Relaxed structures: SnPtS4

Biaxial strain was applied to SnPtS4 in the (001) plane. Positive strain is tensile. Indices refer to the conventional cell of the ordered crystal (C2/m). The atoms and the rest of the lattice relaxed, so that the only stress is the imposed one.

SnPtS4 (C2/m), relaxed in optB88-vdW (SIESTA):
{"group": "C2/m", "cell": {"a": 12.757, "b": 3.675, "c": 6.364, "beta": 119.05}, "sites": [["Pt", "2d", 0, 0.5, 0.5], ["S", "4i", 0.1201, 0, 0.472], ["S", "4i", 0.1269, 0.5, 0.9346], ["Sn", "2a", 0, 0, 0]]}

SnPtS4 (C2/m), -1.5% biaxial strain in the (001) plane, relaxed in PBE+D3(BJ) (VASP):
{"group": "C2/m", "cell": {"a": 12.292, "b": 3.56, "c": 6.275, "beta": 119.03}, "sites": [["Pt", "2d", 0, 0.5, 0.5], ["S", "4i", 0.1229, 0, 0.4698], ["S", "4i", 0.1287, 0.5, 0.9329], ["Sn", "2a", 0, 0, 0]]}

SnPtS4 (C2/m), -1.5% biaxial strain in the (001) plane, relaxed in optB88-vdW (SIESTA):
{"group": "C2/m", "cell": {"a": 12.564, "b": 3.62, "c": 6.38, "beta": 117.98}, "sites": [["Pt", "2d", 0, 0.5, 0.5], ["S", "4i", 0.1221, 0, 0.4665], ["S", "4i", 0.1275, 0.5, 0.9277], ["Sn", "2a", 0, 0, 0]]}

SnPtS4 (C2/m), +1.5% biaxial strain in the (001) plane, relaxed in PBE+D3(BJ) (VASP):
{"group": "C2/m", "cell": {"a": 12.585, "b": 3.669, "c": 6.236, "beta": 119.27}, "sites": [["Pt", "2d", 0, 0.5, 0.5], ["S", "4i", 0.1177, 0, 0.7602], ["S", "4i", 0.1263, 0.5, 0.3116], ["Sn", "2a", 0, 0, 0]]}

SnPtS4 (C2/m), +1.5% biaxial strain in the (001) plane, relaxed in optB88-vdW (SIESTA):
{"group": "C2/m", "cell": {"a": 12.914, "b": 3.73, "c": 6.346, "beta": 119.27}, "sites": [["Pt", "2d", 0, 0.5, 0.5], ["S", "4i", 0.1178, 0, 0.7606], ["S", "4i", 0.1257, 0.5, 0.3129], ["Sn", "2a", 0, 0, 0]]}

SnPtS4 (C2/m), +3% biaxial strain in the (001) plane, relaxed in PBE+D3(BJ) (VASP):
{"group": "C2/m", "cell": {"a": 12.62, "b": 3.723, "c": 6.216, "beta": 118.26}, "sites": [["Pt", "2d", 0, 0.5, 0.5], ["S", "4i", 0.115, 0, 0.753], ["S", "4i", 0.1248, 0.5, 0.3057], ["Sn", "2a", 0, 0, 0]]}

SnPtS4 (C2/m), +3% biaxial strain in the (001) plane, relaxed in optB88-vdW (SIESTA):
{"group": "C2/m", "cell": {"a": 12.934, "b": 3.785, "c": 6.327, "beta": 118.22}, "sites": [["Pt", "2d", 0, 0.5, 0.5], ["S", "4i", 0.1154, 0, 0.7534], ["S", "4i", 0.1242, 0.5, 0.3068], ["Sn", "2a", 0, 0, 0]]}

SnPtS4 (C2/m), +3% biaxial strain in the (001) plane, other dimensions held, relaxed in PBE+D3(BJ) (VASP):
{"group": "C2/m", "cell": {"a": 12.662, "b": 3.723, "c": 6.303, "beta": 118.84}, "sites": [["Pt", "2d", 0, 0.5, 0.5], ["S", "4i", 0.1147, 0, 0.7542], ["S", "4i", 0.1238, 0.5, 0.3076], ["Sn", "2a", 0, 0, 0]]}

SnPtS4 (C2/m), +3% biaxial strain in the (001) plane, other dimensions held, relaxed in optB88-vdW (SIESTA):
{"group": "C2/m", "cell": {"a": 13.026, "b": 3.785, "c": 6.411, "beta": 118.91}, "sites": [["Pt", "2d", 0, 0.5, 0.5], ["S", "4i", 0.1149, 0, 0.7552], ["S", "4i", 0.1231, 0.5, 0.3093], ["Sn", "2a", 0, 0, 0]]}
